Relaxed structures: Zr2TiTaSi8

Shear strain was applied to Zr2TiTaSi8 between [100] and [010]. The strain is the decrease of the right angle between them, in hundredths of a radian. Indices refer to the conventional cell of the ordered crystal (P2). Only the atoms relaxed in the strained cells.

Zr2TiTaSi8 (P2), +1.12% shear strain between [100] and [010], relaxed in PBEsol (VASP):
12
Lattice="-2.3892 -0.0134 4.2586 -0.0489 -8.7291 0 4.8806 0.0273 0.0002" pbc="T T T"
Ta 4.852 -4.351 0.001
Zr 2.431 -2.185 0
Si 3.679 -8.658 0.688
Si 1.265 -6.514 0.668
Si 2.398 -4.398 1.462
Si -0.065 -2.213 1.463
Zr 1.19 -8.711 2.13
Ti -1.225 -6.536 2.128
Si 0.033 -4.413 2.795
Si 2.536 -2.204 2.797
Si -1.296 -8.678 3.57
Si 1.172 -6.511 3.592

Zr2TiTaSi8 (P2), +2.25% shear strain between [100] and [010], relaxed in PBEsol (VASP):
12
Lattice="-2.3892 -0.0269 4.2586 -0.0982 -8.7291 0 4.8806 0.0549 0.0002" pbc="T T T"
Ta 4.823 -4.324 0.001
Zr 2.422 -2.171 0
Si 3.625 -8.64 0.687
Si 1.238 -6.508 0.668
Si 2.367 -4.383 1.461
Si -0.075 -2.21 1.464
Zr 1.135 -8.704 2.13
Ti -1.255 -6.543 2.128
Si 0.003 -4.413 2.794
Si 2.525 -2.193 2.798
Si -1.35 -8.681 3.57
Si 1.144 -6.503 3.592

Zr2TiTaSi8 (P2), +3.38% shear strain between [100] and [010], relaxed in PBEsol (VASP):
12
Lattice="-2.3892 -0.0404 4.2586 -0.1475 -8.7291 0 4.8806 0.0825 0.0002" pbc="T T T"
Ta 4.795 -4.297 0.001
Zr 2.412 -2.157 0
Si 3.57 -8.622 0.687
Si 1.21 -6.503 0.668
Si 2.337 -4.368 1.46
Si -0.086 -2.208 1.466
Zr 1.079 -8.697 2.13
Ti -1.286 -6.55 2.127
Si -0.027 -4.414 2.793
Si 2.514 -2.183 2.799
Si -1.404 -8.683 3.57
Si 1.117 -6.495 3.593
